Relaxed structures: TiSn3S6Se2

Biaxial strain was applied to TiSn3S6Se2 in the (100) plane. Positive strain is tensile. Indices refer to the conventional cell of the ordered crystal (C2). The atoms and the rest of the lattice relaxed, so that the only stress is the imposed one.

TiSn3S6Se2 (C2), -1.6% biaxial strain in the (100) plane, relaxed in r2SCAN (VASP):
{"group": "C2", "cell": {"a": 12.681, "b": 7.276, "c": 7.273, "beta": 123.35}, "sites": [["S", "4c", 0.0077, 0.3798, 0.76], ["S", "4c", 0.2329, 0.623, 0.2309], ["S", "4c", 0.2448, 0.6274, 0.7481], ["Se", "4c", 0.0086, 0.8791, 0.242], ["Sn", "2b", 0, 0.6319, 0.5], ["Sn", "4c", 0.2432, 0.878, 0.9958], ["Ti", "2a", 0, 0.5935, 0]]}

TiSn3S6Se2 (C2), -1.6% biaxial strain in the (100) plane, relaxed in PBEsol (VASP):
{"group": "C2", "cell": {"a": 12.525, "b": 7.212, "c": 7.2, "beta": 123.03}, "sites": [["S", "4c", 0.0081, 0.3756, 0.7598], ["S", "4c", 0.2318, 0.6238, 0.2337], ["S", "4c", 0.2467, 0.6302, 0.7462], ["Se", "4c", 0.0136, 0.8804, 0.242], ["Sn", "2b", 0, 0.6331, 0.5], ["Sn", "4c", 0.24, 0.8806, 0.9932], ["Ti", "2a", 0, 0.5858, 0]]}

TiSn3S6Se2 (C2), -0.8% biaxial strain in the (100) plane, relaxed in r2SCAN (VASP):
{"group": "C2", "cell": {"a": 12.651, "b": 7.335, "c": 7.332, "beta": 123.77}, "sites": [["S", "4c", 0.0064, 0.3823, 0.7587], ["S", "4c", 0.234, 0.6231, 0.2298], ["S", "4c", 0.2458, 0.6272, 0.7514], ["Se", "4c", 0.0095, 0.8766, 0.2428], ["Sn", "2b", 0, 0.6329, 0.5], ["Sn", "4c", 0.2438, 0.8778, 0.9963], ["Ti", "2a", 0, 0.593, 0]]}

TiSn3S6Se2 (C2), -0.8% biaxial strain in the (100) plane, relaxed in PBEsol (VASP):
{"group": "C2", "cell": {"a": 12.495, "b": 7.271, "c": 7.258, "beta": 123.46}, "sites": [["S", "4c", 0.0064, 0.3784, 0.758], ["S", "4c", 0.2329, 0.624, 0.2325], ["S", "4c", 0.2478, 0.6297, 0.7498], ["Se", "4c", 0.0141, 0.8776, 0.2426], ["Sn", "2b", 0, 0.6344, 0.5], ["Sn", "4c", 0.2409, 0.8803, 0.9938], ["Ti", "2a", 0, 0.5855, 0]]}

TiSn3S6Se2 (C2), +0.8% biaxial strain in the (100) plane, relaxed in r2SCAN (VASP):
{"group": "C2", "cell": {"a": 12.59, "b": 7.453, "c": 7.45, "beta": 124.64}, "sites": [["S", "4c", 0.0037, 0.3869, 0.7561], ["S", "4c", 0.2361, 0.6235, 0.2275], ["S", "4c", 0.248, 0.6269, 0.758], ["Se", "4c", 0.0115, 0.8717, 0.245], ["Sn", "2b", 0, 0.6343, 0.5], ["Sn", "4c", 0.2448, 0.8779, 0.9969], ["Ti", "2a", 0, 0.592, 0]]}

TiSn3S6Se2 (C2), +0.8% biaxial strain in the (100) plane, relaxed in PBEsol (VASP):
{"group": "C2", "cell": {"a": 12.432, "b": 7.388, "c": 7.375, "beta": 124.34}, "sites": [["S", "4c", 0.003, 0.3837, 0.7545], ["S", "4c", 0.2352, 0.6247, 0.2302], ["S", "4c", 0.2497, 0.1288, 0.2428], ["Se", "4c", 0.0157, 0.8722, 0.2443], ["Sn", "2b", 0, 0.6364, 0.5], ["Sn", "4c", 0.2426, 0.8801, 0.9947], ["Ti", "2a", 0, 0.5846, 0]]}

TiSn3S6Se2 (C2), +1.6% biaxial strain in the (100) plane, relaxed in r2SCAN (VASP):
{"group": "C2", "cell": {"a": 12.558, "b": 7.512, "c": 7.509, "beta": 125.08}, "sites": [["S", "4c", 0.0023, 0.3891, 0.755], ["S", "4c", 0.2372, 0.6237, 0.2264], ["S", "4c", 0.2492, 0.6267, 0.7614], ["Se", "4c", 0.0126, 0.8692, 0.2463], ["Sn", "2b", 0, 0.6349, 0.5], ["Sn", "4c", 0.2452, 0.878, 0.9971], ["Ti", "2a", 0, 0.5915, 0]]}

TiSn3S6Se2 (C2), +1.6% biaxial strain in the (100) plane, relaxed in PBEsol (VASP):
{"group": "C2", "cell": {"a": 12.397, "b": 7.446, "c": 7.434, "beta": 124.8}, "sites": [["S", "4c", 0.0012, 0.3862, 0.7528], ["S", "4c", 0.2363, 0.625, 0.2292], ["S", "4c", 0.2483, 0.1285, 0.2391], ["Se", "4c", 0.0166, 0.8696, 0.2454], ["Sn", "2b", 0, 0.6373, 0.5], ["Sn", "4c", 0.2433, 0.8801, 0.9951], ["Ti", "2a", 0, 0.5841, 0]]}

TiSn3S6Se2 (C2), +1.6% biaxial strain in the (100) plane, other dimensions held, relaxed in r2SCAN (VASP):
{"group": "C2", "cell": {"a": 12.683, "b": 7.512, "c": 7.509, "beta": 124.62}, "sites": [["S", "4c", 0.0048, 0.389, 0.7575], ["S", "4c", 0.2348, 0.6236, 0.2241], ["S", "4c", 0.2471, 0.6268, 0.7592], ["Se", "4c", 0.0104, 0.8696, 0.244], ["Sn", "2b", 0, 0.6348, 0.5], ["Sn", "4c", 0.2447, 0.8781, 0.9966], ["Ti", "2a", 0, 0.591, 0]]}

TiSn3S6Se2 (C2), +1.6% biaxial strain in the (100) plane, other dimensions held, relaxed in PBEsol (VASP):
{"group": "C2", "cell": {"a": 12.526, "b": 7.446, "c": 7.434, "beta": 124.32}, "sites": [["S", "4c", 0.0042, 0.3861, 0.7558], ["S", "4c", 0.2337, 0.6248, 0.2265], ["S", "4c", 0.2493, 0.6288, 0.7585], ["Se", "4c", 0.0144, 0.8699, 0.243], ["Sn", "2b", 0, 0.6369, 0.5], ["Sn", "4c", 0.2426, 0.8802, 0.9944], ["Ti", "2a", 0, 0.5837, 0]]}
